Monoclinic Pt2NiIn from first principles

Pt2NiIn was built from Pt2NiCd (C2/m; itself made from PtAu by substitution) by replacing Cd by In.

How was it computed?
The geometry is from LDA (VASP, 450 eV cutoff) under symmetry constraints. Values from the machine-learned potential PET-OMat-S follow a separate relaxation.

Computing times, on virtual CPUs of a shared server
Method | k-points | One run
LDA (VASP) | 15×15×8 | 2 min on 4 CPUs
rSCAN (VASP) | 15×15×8 | 7.7 min on 8 CPUs
PET-OMat-S | n/a | under 1 s on 1 CPU
One run is the wall time to compute the 4-atom cell from scratch, at fixed geometry with those k-points, plus any analysis of its bands, orbitals and charges, which differs between methods.

The density of states is a broadened average over interpolated bands, and can be 20% or more from the value at the Fermi level itself. The properties listed below are for a state with no moment on Ni. The Fermi velocity is from interpolated bands, which at times puts it 10 to 20% too low.

Where are the atoms?
The crystal is monoclinic, C2/m (No. 12), with a = 8.865 Å, b = 2.909 Å, c = 4.680 Å, β = 102.5°. Its sites are Ni 2d (0, 1/2, 1/2); In 2a (0, 0, 0); Pt 4i (0.245, 0, 0.737).

What is known of its stability?
At 0 K, PET-OMat-S finds no imaginary vibration in a supercell of 32 atoms.

What does the calculation predict?
Formation energy (eV/atom): LDA gives −0.216, PET-OMat-S gives −0.208
Volume per atom (Å³): LDA gives 14.73, PET-OMat-S gives 15.70
Bulk modulus (GPa): PET-OMat-S gives 164
Density of states at E_F (states/eV per atom): LDA gives 0.72
Mean Fermi velocity (10⁵ m/s): LDA gives 4.1

It has no band gap in LDA, and the states at the Fermi level are mainly Pt d and Ni d.